Relaxed structures: AlF3

One point defect at a time was put into AlF3: F vacancy; Al vacancy. The perfect cell has 32 atoms. Its lattice was held, and the atoms relaxed.

AlF3 (Pm-3m), relaxed in PBE (VASP):
{"group": "Pm-3m", "cell": {"a": 3.64}, "sites": [["Al", "1a", 0, 0, 0], ["F", "3d", 0, 0, 0.5]]}

AlF3 (Pm-3m), relaxed in vdW-DF-C09 (SIESTA):
{"group": "Pm-3m", "cell": {"a": 3.63}, "sites": [["Al", "1a", 0, 0, 0], ["F", "3d", 0, 0, 0.5]]}

A neutral F vacancy in AlF3 (Pm-3m), 32-atom cell, spin-polarized, relaxed in PBE (VASP):
{"group": "P4/mmm", "cell": {"a": 7.279, "c": 7.279}, "sites": [["Al", "2g", 0, 0, 0.2468], ["Al", "2h", 0.5, 0.5, 0.2501], ["Al", "4i", 0, 0.5, 0.2492], ["F", "1b", 0, 0, 0.5], ["F", "1c", 0.5, 0.5, 0], ["F", "1d", 0.5, 0.5, 0.5], ["F", "2e", 0, 0.5, 0.5], ["F", "2f", 0, 0.5, 0], ["F", "8s", 0, 0.2498, 0.2454], ["F", "8t", 0.25, 0.5, 0.2505]]}

A neutral F vacancy in AlF3 (Pm-3m), 32-atom cell, spin-polarized, relaxed in vdW-DF-C09 (SIESTA):
{"group": "P4/mmm", "cell": {"a": 7.259, "c": 7.259}, "sites": [["Al", "2g", 0, 0, 0.244], ["Al", "2h", 0.5, 0.5, 0.2501], ["Al", "4i", 0, 0.5, 0.2495], ["F", "1b", 0, 0, 0.5], ["F", "1c", 0.5, 0.5, 0], ["F", "1d", 0.5, 0.5, 0.5], ["F", "2e", 0, 0.5, 0.5], ["F", "2f", 0, 0.5, 0], ["F", "8s", 0, 0.2502, 0.246], ["F", "8t", 0.25, 0.5, 0.2503]]}

A neutral Al vacancy in AlF3 (Pm-3m), 32-atom cell, spin-polarized, relaxed in PBE (VASP):
{"group": "Pm-3m", "cell": {"a": 7.279}, "sites": [["Al", "1b", 0.5, 0.5, 0.5], ["Al", "3c", 0, 0.5, 0.5], ["Al", "3d", 0, 0, 0.5], ["F", "6e", 0, 0, 0.2531], ["F", "6f", 0.25, 0.5, 0.5], ["F", "12h", 0, 0.2508, 0.5]]}

A neutral Al vacancy in AlF3 (Pm-3m), 32-atom cell, spin-polarized, relaxed in vdW-DF-C09 (SIESTA):
{"group": "Pm-3m", "cell": {"a": 7.259}, "sites": [["Al", "1b", 0.5, 0.5, 0.5], ["Al", "3c", 0, 0.5, 0.5], ["Al", "3d", 0, 0, 0.5], ["F", "6e", 0, 0, 0.2491], ["F", "6f", 0.25, 0.5, 0.5], ["F", "12h", 0, 0.2507, 0.5]]}
